Relaxed structures: PtIn2

In PtIn2, one In atom in 16 was replaced by Co, Cu or W. All runs used one cell of 24 atoms, in which the atoms and the lattice relaxed.

Co substituting for In in PtIn2 (Fm-3m), 1 in 16, spin-polarized, relaxed in r2SCAN:
{"group": "F-43m", "cell": {"a": 12.742}, "sites": [["Co", "4a", 0, 0, 0], ["In", "4b", 0, 0, 0.5], ["In", "4c", 0.25, 0.25, 0.25], ["In", "4d", 0.25, 0.25, 0.75], ["In", "24f", 0, 0, 0.2471], ["In", "24g", 0.0004, 0.25, 0.25], ["Pt", "16e", 0.1223, 0.1223, 0.1223], ["Pt", "16e", 0.1248, 0.1248, 0.6248]]}

Co substituting for In in PtIn2 (Fm-3m), 1 in 16, spin-polarized, relaxed in PBEsol:
{"group": "F-43m", "cell": {"a": 12.657}, "sites": [["Co", "4a", 0, 0, 0], ["In", "4b", 0, 0, 0.5], ["In", "4c", 0.25, 0.25, 0.25], ["In", "4d", 0.25, 0.25, 0.75], ["In", "24f", 0, 0, 0.246], ["In", "24g", 0.0015, 0.25, 0.25], ["Pt", "16e", 0.1211, 0.1211, 0.1211], ["Pt", "16e", 0.1248, 0.1248, 0.6248]]}

Co substituting for In in PtIn2 (Fm-3m), 1 in 16, spin-polarized, relaxed in HSE06:
{"group": "F-43m", "cell": {"a": 12.754}, "sites": [["Co", "4a", 0, 0, 0], ["In", "4b", 0, 0, 0.5], ["In", "4c", 0.25, 0.25, 0.25], ["In", "4d", 0.25, 0.25, 0.75], ["In", "24f", 0, 0, 0.2468], ["In", "24g", 0, 0.25, 0.25], ["Pt", "16e", 0.1235, 0.1235, 0.1235], ["Pt", "16e", 0.1248, 0.1248, 0.6248]]}

Co substituting for In in PtIn2 (Fm-3m), 1 in 16, spin-polarized, relaxed in HSEsol:
{"group": "F-43m", "cell": {"a": 12.626}, "sites": [["Co", "4a", 0, 0, 0], ["In", "4b", 0, 0, 0.5], ["In", "4c", 0.25, 0.25, 0.25], ["In", "4d", 0.25, 0.25, 0.75], ["In", "24f", 0, 0, 0.2472], ["In", "24g", 0.0002, 0.25, 0.25], ["Pt", "16e", 0.123, 0.123, 0.123], ["Pt", "16e", 0.1248, 0.1248, 0.6248]]}

Cu substituting for In in PtIn2 (Fm-3m), 1 in 16, relaxed in r2SCAN:
{"group": "F-43m", "cell": {"a": 12.742}, "sites": [["Cu", "4a", 0, 0, 0], ["In", "4b", 0, 0, 0.5], ["In", "4c", 0.25, 0.25, 0.25], ["In", "4d", 0.25, 0.25, 0.75], ["In", "24f", 0, 0, 0.2442], ["In", "24g", 0.0005, 0.25, 0.75], ["Pt", "16e", 0.1244, 0.1244, 0.1244], ["Pt", "16e", 0.1246, 0.1246, 0.6246]]}

Cu substituting for In in PtIn2 (Fm-3m), 1 in 16, relaxed in PBEsol:
{"group": "F-43m", "cell": {"a": 12.677}, "sites": [["Cu", "4a", 0, 0, 0], ["In", "4b", 0, 0, 0.5], ["In", "4c", 0.25, 0.25, 0.25], ["In", "4d", 0.25, 0.25, 0.75], ["In", "24f", 0, 0, 0.2443], ["In", "24g", 0.0003, 0.25, 0.75], ["Pt", "16e", 0.1243, 0.1243, 0.1243], ["Pt", "16e", 0.1246, 0.1246, 0.6246]]}

Cu substituting for In in PtIn2 (Fm-3m), 1 in 16, relaxed in HSE06:
{"group": "F-43m", "cell": {"a": 12.755}, "sites": [["Cu", "4a", 0, 0, 0], ["In", "4b", 0, 0, 0.5], ["In", "4c", 0.25, 0.25, 0.25], ["In", "4d", 0.25, 0.25, 0.75], ["In", "24f", 0, 0, 0.2439], ["In", "24g", 0.0007, 0.25, 0.75], ["Pt", "16e", 0.1246, 0.1246, 0.6246], ["Pt", "16e", 0.1254, 0.1254, 0.1254]]}

Cu substituting for In in PtIn2 (Fm-3m), 1 in 16, relaxed in HSEsol:
{"group": "F-43m", "cell": {"a": 12.625}, "sites": [["Cu", "4a", 0, 0, 0], ["In", "4b", 0, 0, 0.5], ["In", "4c", 0.25, 0.25, 0.25], ["In", "4d", 0.25, 0.25, 0.75], ["In", "24f", 0, 0, 0.2442], ["In", "24g", 0.0006, 0.25, 0.75], ["Pt", "16e", 0.1246, 0.1246, 0.6246], ["Pt", "16e", 0.125, 0.125, 0.125]]}

W substituting for In in PtIn2 (Fm-3m), 1 in 16, relaxed in r2SCAN:
{"group": "F-43m", "cell": {"a": 12.77}, "sites": [["In", "4b", 0, 0, 0.5], ["In", "4c", 0.25, 0.25, 0.25], ["In", "4d", 0.25, 0.25, 0.75], ["In", "24f", 0, 0, 0.2517], ["In", "24g", 0.004, 0.25, 0.25], ["Pt", "16e", 0.1163, 0.1163, 0.1163], ["Pt", "16e", 0.1251, 0.1251, 0.6251], ["W", "4a", 0, 0, 0]]}

W substituting for In in PtIn2 (Fm-3m), 1 in 16, relaxed in PBEsol:
{"group": "F-43m", "cell": {"a": 12.705}, "sites": [["In", "4b", 0, 0, 0.5], ["In", "4c", 0.25, 0.25, 0.25], ["In", "4d", 0.25, 0.25, 0.75], ["In", "24f", 0, 0, 0.2514], ["In", "24g", 0.0039, 0.25, 0.25], ["Pt", "16e", 0.1168, 0.1168, 0.1168], ["Pt", "16e", 0.1252, 0.1252, 0.6252], ["W", "4a", 0, 0, 0]]}

W substituting for In in PtIn2 (Fm-3m), 1 in 16, relaxed in HSE06:
{"group": "F-43m", "cell": {"a": 12.766}, "sites": [["In", "4b", 0, 0, 0.5], ["In", "4c", 0.25, 0.25, 0.25], ["In", "4d", 0.25, 0.25, 0.75], ["In", "24f", 0, 0, 0.2517], ["In", "24g", 0.0044, 0.25, 0.25], ["Pt", "16e", 0.116, 0.116, 0.116], ["Pt", "16e", 0.1252, 0.1252, 0.6252], ["W", "4a", 0, 0, 0]]}

W substituting for In in PtIn2 (Fm-3m), 1 in 16, relaxed in HSEsol:
{"group": "F-43m", "cell": {"a": 12.642}, "sites": [["In", "4b", 0, 0, 0.5], ["In", "4c", 0.25, 0.25, 0.25], ["In", "4d", 0.25, 0.25, 0.75], ["In", "24f", 0, 0, 0.2516], ["In", "24g", 0.0043, 0.25, 0.25], ["Pt", "16e", 0.1165, 0.1165, 0.1165], ["Pt", "16e", 0.1252, 0.1252, 0.6252], ["W", "4a", 0, 0, 0]]}
